Orthorhombic Al4NP2Sb from first principles

Al4NP2Sb was modelled from Ga4NP2Sb (Pm; itself made from GaP by substitution) by replacing Ga by Al, then rearranging the P and Sb atoms into a pattern of space group Pm.

r2SCAN: meta-GGA DFT (VASP), gave the structure
PBEsol: plane-wave DFT (VASP), relaxed for itself
PET-OMat-S: machine-learned potential, relaxed for itself
BEEF-vdW: plane-wave DFT (VASP), relaxed for itself

Computing times, on virtual CPUs of a shared Intel Xeon server
Method | k-points | One run
r2SCAN (VASP) | 11×6×6 | not given
r2SCAN (GPAW) | 11×6×6 | 8.5 min on 8 CPUs
PBEsol (VASP) | 11×6×6 | not given
BEEF-vdW (VASP) | 11×6×6 | not given
LAK (VASP) | 11×6×6 | not given
HSE06 (VASP) | 10×6×6 | not given
PET-OMat-S | n/a | under 1 s on 1 CPU
One run is the wall time to compute the 8-atom cell from scratch, at fixed geometry with those k-points, plus any analysis of its bands, orbitals and charges, which differs between methods. HSE06 (VASP) takes its exact exchange from every second k-point along each axis.

The formation energy's elemental references include orthorhombic P. BEEF-vdW is a GGA with nonlocal correlation for dispersion forces, fitted with surface chemistry in mind. The density of states is a broadened average over interpolated bands, and can be 20% or more from the value at the Fermi level itself. The k-mesh alone can make changes of about 3% in the density of states, so its trend here is hardly resolved.

data_Al4NP2Sb
_symmetry_space_group_name_H-M 'Amm2'
_symmetry_Int_Tables_number 38
_cell_length_a 3.728
_cell_length_b 7.706
_cell_length_c 10.83
_cell_angle_alpha 90
_cell_angle_beta 90
_cell_angle_gamma 90
loop_
_atom_site_label
_atom_site_fract_x
_atom_site_fract_y
_atom_site_fract_z
N1 0 0 0.368
Sb1 0 0 0.8666
P1 0.5 0.2556 0.1276
Al1 0 0.2036 0.2578
Al2 0.5 0 0.4716
Al3 0.5 0 0.0229

At 0 K, PET-OMat-S finds no imaginary vibration in a supercell of 64 atoms.

Method | Formation energy (eV/atom) | Volume per atom (Å³) | Bulk modulus (GPa) | Density of states at E_F (states/eV per atom)
r2SCAN | −0.460 | 19.45 | n/a | 0.12
PBEsol | −0.351 | 19.14 | n/a | 0.18
PET-OMat-S | −0.376 | 19.65 | 70 | n/a
BEEF-vdW | −0.347 | 19.92 | n/a | 0.15

It has no band gap in r2SCAN. It has none in HSE06 either.